Computed properties of CaYIrRh3 (R3m)

CaYIrRh3 was derived from CaYIr4 (F-43m) by replacing 75% of the Ir by Rh in an ordered pattern.

How was it computed?
r2SCAN: meta-GGA DFT, gave the structure
HSE06: hybrid DFT, relaxed for itself
PBEsol: plane-wave DFT, relaxed for itself
PET-OMAD-S: machine-learned potential, relaxed for itself

Computing times, on virtual CPUs of a shared AMD EPYC server
Method | k-points | One run
r2SCAN | 8×8×8 | 66 s on 1 CPU
PBEsol | 8×8×8 | 43 s on 1 CPU
r2SCAN+SOC | 8×8×8 | 2.2 min on 1 CPU
HSE06 | 7×7×7 | 1.8 min on 4 CPUs
PET-OMAD-S | n/a | under 1 s on 1 CPU
One run is the wall time to compute the 6-atom cell from scratch, at fixed geometry with those k-points, plus any analysis of its bands, orbitals and charges, which differs between methods.

HSE06 tends to make a metal's bands too wide and its moments too large, so a GGA is often nearer to measurement. The density of states is a broadened average over interpolated bands, and can be 20% or more from the value at the Fermi level itself.

Where are the atoms?
The crystal is trigonal (R3m). Its primitive cell in fractional coordinates:
a, b, c = 5.314, 5.297, 5.314 Å; α, β, γ = 59.89°, 60°, 59.89°
Ca 0.0002 0.9995 0.0002
Y 0.7489 0.7533 0.7489
Ir 0.3753 0.8742 0.3753
Rh 0.375 0.3744 0.8756
Rh 0.375 0.3744 0.375
Rh 0.8756 0.3744 0.375

What is known of its stability?
At 0 K, r2SCAN finds no imaginary vibration at the zone centre. Its r2SCAN energy of mixing from CaYIr4 and CaYRh4 in the F-43m structure is −5 meV/atom.

What does the calculation predict?
Property | r2SCAN | HSE06 | PBEsol | PET-OMAD-S
Formation energy (eV/atom) | −0.658 | −0.687 | −0.581 | −0.583
Volume per atom (Å³) | 17.60 | 17.46 | 17.25 | 17.21
Bulk modulus (GPa) | n/a | n/a | 169 | 159
Density of states within 0.4 eV of E_F (states/eV per atom) | 0.77 | 0.57 | 0.82 | n/a
Shear modulus (GPa) | n/a | n/a | 70 | 68
Debye temperature from elasticity (K) | n/a | n/a | 339 | 333

It has no band gap in r2SCAN, and the states at the Fermi level are mainly Rh d and Ir d. It has none in HSE06 either.